Relaxed structures: TiSiO4

In TiSiO4, a fraction x of the Ti atoms was replaced by Sn. Every composition used one cell of 12 atoms with 2 of these sites, and the atoms and the lattice relaxed.

TiSiO4 (Pmmm), relaxed in r2SCAN (VASP):
{"group": "Pmmm", "cell": {"a": 2.803, "b": 6.254, "c": 6.289}, "sites": [["O", "2o", 0.5, 0.2119, 0], ["O", "2p", 0.5, 0.3194, 0.5], ["O", "2q", 0, 0, 0.3023], ["O", "2r", 0, 0.5, 0.1906], ["Si", "1f", 0.5, 0.5, 0], ["Si", "1g", 0, 0.5, 0.5], ["Ti", "1a", 0, 0, 0], ["Ti", "1d", 0.5, 0, 0.5]]}

TiSiO4 (Pmmm), relaxed in revTPSS (VASP):
{"group": "Pmmm", "cell": {"a": 2.813, "b": 6.291, "c": 6.329}, "sites": [["O", "2o", 0.5, 0.2124, 0], ["O", "2p", 0.5, 0.3193, 0.5], ["O", "2q", 0, 0, 0.302], ["O", "2r", 0, 0.5, 0.1906], ["Si", "1f", 0.5, 0.5, 0], ["Si", "1g", 0, 0.5, 0.5], ["Ti", "1a", 0, 0, 0], ["Ti", "1d", 0.5, 0, 0.5]]}

TiSiO4 (Pmmm), relaxed in LDA+U (SIESTA):
{"group": "Pmmm", "cell": {"a": 2.809, "b": 6.208, "c": 6.244}, "sites": [["O", "2o", 0.5, 0.2119, 0], ["O", "2p", 0.5, 0.3184, 0.5], ["O", "2q", 0, 0, 0.3023], ["O", "2r", 0, 0.5, 0.1918], ["Si", "1f", 0.5, 0.5, 0], ["Si", "1g", 0, 0.5, 0.5], ["Ti", "1a", 0, 0, 0], ["Ti", "1d", 0.5, 0, 0.5]]}

TiSnSi2O8 (Pmmm), unstable to distortion according to a learned potential, relaxed in r2SCAN (VASP):
{"group": "Pmmm", "cell": {"a": 2.865, "b": 6.324, "c": 6.394}, "sites": [["O", "2o", 0.5, 0.2114, 0], ["O", "2p", 0.5, 0.3253, 0.5], ["O", "2q", 0, 0, 0.2926], ["O", "2r", 0, 0.5, 0.1896], ["Si", "1f", 0.5, 0.5, 0], ["Si", "1g", 0, 0.5, 0.5], ["Sn", "1d", 0.5, 0, 0.5], ["Ti", "1a", 0, 0, 0]]}

TiSnSi2O8 (Pmmm), unstable to distortion according to a learned potential, relaxed in PBEsol (VASP):
{"group": "Pmmm", "cell": {"a": 2.863, "b": 6.339, "c": 6.404}, "sites": [["O", "2o", 0.5, 0.2102, 0], ["O", "2p", 0.5, 0.3254, 0.5], ["O", "2q", 0, 0, 0.292], ["O", "2r", 0, 0.5, 0.1894], ["Si", "1f", 0.5, 0.5, 0], ["Si", "1g", 0, 0.5, 0.5], ["Sn", "1d", 0.5, 0, 0.5], ["Ti", "1a", 0, 0, 0]]}

TiSnSi2O8 (Pmmm), unstable to distortion according to a learned potential, relaxed in revTPSS (VASP):
{"group": "Pmmm", "cell": {"a": 2.878, "b": 6.366, "c": 6.452}, "sites": [["O", "2o", 0.5, 0.2116, 0], ["O", "2p", 0.5, 0.3258, 0.5], ["O", "2q", 0, 0, 0.2915], ["O", "2r", 0, 0.5, 0.1892], ["Si", "1f", 0.5, 0.5, 0], ["Si", "1g", 0, 0.5, 0.5], ["Sn", "1d", 0.5, 0, 0.5], ["Ti", "1a", 0, 0, 0]]}

TiSnSi2O8 (Pmmm), unstable to distortion according to a learned potential, relaxed in LDA+U (SIESTA):
{"group": "Pmmm", "cell": {"a": 2.878, "b": 6.283, "c": 6.36}, "sites": [["O", "2o", 0.5, 0.2108, 0], ["O", "2p", 0.5, 0.3255, 0.5], ["O", "2q", 0, 0, 0.2921], ["O", "2r", 0, 0.5, 0.1906], ["Si", "1f", 0.5, 0.5, 0], ["Si", "1g", 0, 0.5, 0.5], ["Sn", "1d", 0.5, 0, 0.5], ["Ti", "1a", 0, 0, 0]]}

SnSiO4 (Pmmm), unstable to distortion according to a learned potential, relaxed in r2SCAN (VASP):
{"group": "Pmmm", "cell": {"a": 2.947, "b": 6.347, "c": 6.466}, "sites": [["O", "2o", 0.5, 0.2207, 0], ["O", "2p", 0.5, 0.3253, 0.5], ["O", "2q", 0, 0, 0.3009], ["O", "2r", 0, 0.5, 0.1904], ["Si", "1f", 0.5, 0.5, 0], ["Si", "1g", 0, 0.5, 0.5], ["Sn", "1a", 0, 0, 0], ["Sn", "1d", 0.5, 0, 0.5]]}

SnSiO4 (Pmmm), unstable to distortion according to a learned potential, relaxed in revTPSS (VASP):
{"group": "Pmmm", "cell": {"a": 2.967, "b": 6.395, "c": 6.526}, "sites": [["O", "2o", 0.5, 0.2214, 0], ["O", "2p", 0.5, 0.326, 0.5], ["O", "2q", 0, 0, 0.3008], ["O", "2r", 0, 0.5, 0.1897], ["Si", "1f", 0.5, 0.5, 0], ["Si", "1g", 0, 0.5, 0.5], ["Sn", "1a", 0, 0, 0], ["Sn", "1d", 0.5, 0, 0.5]]}

SnSiO4 (Pmmm), unstable to distortion according to a learned potential, relaxed in LDA+U (SIESTA):
{"group": "Pmmm", "cell": {"a": 2.968, "b": 6.318, "c": 6.432}, "sites": [["O", "2o", 0.5, 0.2206, 0], ["O", "2p", 0.5, 0.3257, 0.5], ["O", "2q", 0, 0, 0.3016], ["O", "2r", 0, 0.5, 0.1908], ["Si", "1f", 0.5, 0.5, 0], ["Si", "1g", 0, 0.5, 0.5], ["Sn", "1a", 0, 0, 0], ["Sn", "1d", 0.5, 0, 0.5]]}
